Crystal record: Sc3Pt2 (P-3m1)

The starting structure is a calculated one from the Open Quantum Materials Database.

Method
VASP relaxed the cell in r2SCAN, with PBE PAW potentials (Sc_sv, Pt), a 450 eV cutoff, Gaussian smearing of 0.1 eV. That geometry also served for the hybrid HSE06 (VASP) and all-electron PBEsol+SOC (FLEUR). A copy was also relaxed with PBEsol (VASP).

Computing times, on virtual CPUs of a shared Intel Xeon server
Method | k-points | One run
r2SCAN (VASP) | 9×9×6 | not given
r2SCAN (GPAW) | 9×9×6 | 4.4 min on 4 CPUs
PBEsol (VASP) | 9×9×6 | not given
PBEsol+SOC (FLEUR) | 9×9×6 | not given
r2SCAN+rVV10 (VASP) | 9×9×6 | not given
SCAN+rVV10 (VASP) | 9×9×6 | not given
HSE06 (VASP) | 8×8×6 | not given
One run is the wall time to compute the 5-atom cell from scratch, at fixed geometry with those k-points, plus any analysis of its bands, orbitals and charges, which differs between methods. HSE06 (VASP) takes its exact exchange from every second k-point along each axis.

HSE06 tends to make a metal's bands too wide and its moments too large, so a GGA is often nearer to measurement. The density of states is a broadened average over interpolated bands, and can be 20% or more from the value at the Fermi level itself.

Properties
Property | Method and value
Formation energy (eV/atom) | r2SCAN gives −1.179, PBEsol gives −1.039
Volume per atom (Å³) | r2SCAN gives 20.37, PBEsol gives 19.85
Bulk modulus (GPa) | PBEsol gives 119
Density of states at E_F (states/eV per atom) | r2SCAN gives 0.49, HSE06 gives 0.42, PBEsol gives 0.53, PBEsol+SOC gives 0.56
Shear modulus (GPa) | PBEsol gives 48
Debye temperature from elasticity (K) | PBEsol gives 288
Highest phonon at Γ (cm⁻¹) | PBEsol gives 251

It has no band gap in r2SCAN, and the states at the Fermi level are mainly Sc d and Pt p. It has none in HSE06 either. The machine-learned potential SevenNet-l3i5 disagrees on the shear modulus, giving 23 GPa.

Stability
At 0 K, PBEsol finds no imaginary vibration at the zone centre.

Structure
The crystal is trigonal (P-3m1). Its primitive cell in extended XYZ format, in Å:
5
Lattice="4.5713 0 0 -2.2856 3.9589 0 0 0 5.6288" pbc="T T T"
Sc 0 0 0
Sc 0 2.639 1.92
Sc 2.286 1.32 3.709
Pt 0 2.639 4.685
Pt 2.286 1.32 0.943